Relaxed structures: TiAu12Ag3

One point defect at a time was put into TiAu12Ag3: Ag vacancy (site 1 of 2); Ti-on-Ag antisite (site 1 of 2). The perfect cell has 32 atoms. Its lattice was held, and the atoms relaxed.

TiAu12Ag3 (P4/mmm), spin-polarized, relaxed in r2SCAN:
{"group": "P4/mmm", "cell": {"a": 4.123, "c": 16.388}, "sites": [["Ag", "1b", 0, 0, 0.5], ["Ag", "2g", 0, 0, 0.2495], ["Au", "1c", 0.5, 0.5, 0], ["Au", "1d", 0.5, 0.5, 0.5], ["Au", "2h", 0.5, 0.5, 0.2492], ["Au", "4i", 0, 0.5, 0.1217], ["Au", "4i", 0, 0.5, 0.3746], ["Ti", "1a", 0, 0, 0]]}

TiAu12Ag3 (P4/mmm), spin-polarized, relaxed in PBEsol:
{"group": "P4/mmm", "cell": {"a": 4.082, "c": 16.177}, "sites": [["Ag", "1b", 0, 0, 0.5], ["Ag", "2g", 0, 0, 0.2495], ["Au", "1c", 0.5, 0.5, 0], ["Au", "1d", 0.5, 0.5, 0.5], ["Au", "2h", 0.5, 0.5, 0.2487], ["Au", "4i", 0, 0.5, 0.1214], ["Au", "4i", 0, 0.5, 0.3745], ["Ti", "1a", 0, 0, 0]]}

A neutral Ag vacancy (site 1 of 2) in TiAu12Ag3 (P4/mmm), 32-atom cell, spin-polarized, relaxed in r2SCAN:
{"group": "I4/mmm", "cell": {"a": 5.83, "c": 32.777}, "sites": [["Ag", "2b", 0, 0, 0.5], ["Ag", "4e", 0, 0, 0.1246], ["Ag", "4e", 0, 0, 0.376], ["Au", "4c", 0, 0.5, 0], ["Au", "4d", 0, 0.5, 0.25], ["Au", "8g", 0, 0.5, 0.1237], ["Au", "16m", 0.2459, 0.2459, 0.0608], ["Au", "16m", 0.2496, 0.2496, 0.3115], ["Ti", "4e", 0, 0, 0.2499]]}

A neutral Ag vacancy (site 1 of 2) in TiAu12Ag3 (P4/mmm), 32-atom cell, spin-polarized, relaxed in PBEsol:
{"group": "I4/mmm", "cell": {"a": 5.773, "c": 32.354}, "sites": [["Ag", "2b", 0, 0, 0.5], ["Ag", "4e", 0, 0, 0.1245], ["Ag", "4e", 0, 0, 0.3758], ["Au", "4c", 0, 0.5, 0], ["Au", "4d", 0, 0.5, 0.25], ["Au", "8g", 0, 0.5, 0.1242], ["Au", "16m", 0.2463, 0.2463, 0.061], ["Au", "16m", 0.2498, 0.2498, 0.3112], ["Ti", "4e", 0, 0, 0.25]]}

A neutral Ti-on-Ag antisite (site 1 of 2) in TiAu12Ag3 (P4/mmm), 32-atom cell, spin-polarized, relaxed in r2SCAN:
{"group": "I4/mmm", "cell": {"a": 5.83, "c": 32.777}, "sites": [["Ag", "2b", 0, 0, 0.5], ["Ag", "4e", 0, 0, 0.1255], ["Ag", "4e", 0, 0, 0.3753], ["Au", "4c", 0, 0.5, 0], ["Au", "4d", 0, 0.5, 0.25], ["Au", "8g", 0, 0.5, 0.125], ["Au", "16m", 0.2469, 0.2469, 0.0618], ["Au", "16m", 0.2496, 0.2496, 0.3111], ["Ti", "2a", 0, 0, 0], ["Ti", "4e", 0, 0, 0.2497]]}

A neutral Ti-on-Ag antisite (site 1 of 2) in TiAu12Ag3 (P4/mmm), 32-atom cell, spin-polarized, relaxed in PBEsol:
{"group": "I4/mmm", "cell": {"a": 5.773, "c": 32.354}, "sites": [["Ag", "2b", 0, 0, 0.5], ["Ag", "4e", 0, 0, 0.1256], ["Ag", "4e", 0, 0, 0.3752], ["Au", "4c", 0, 0.5, 0], ["Au", "4d", 0, 0.5, 0.25], ["Au", "8g", 0, 0.5, 0.1253], ["Au", "16m", 0.247, 0.247, 0.0618], ["Au", "16m", 0.2498, 0.2498, 0.3108], ["Ti", "2a", 0, 0, 0], ["Ti", "4e", 0, 0, 0.2496]]}
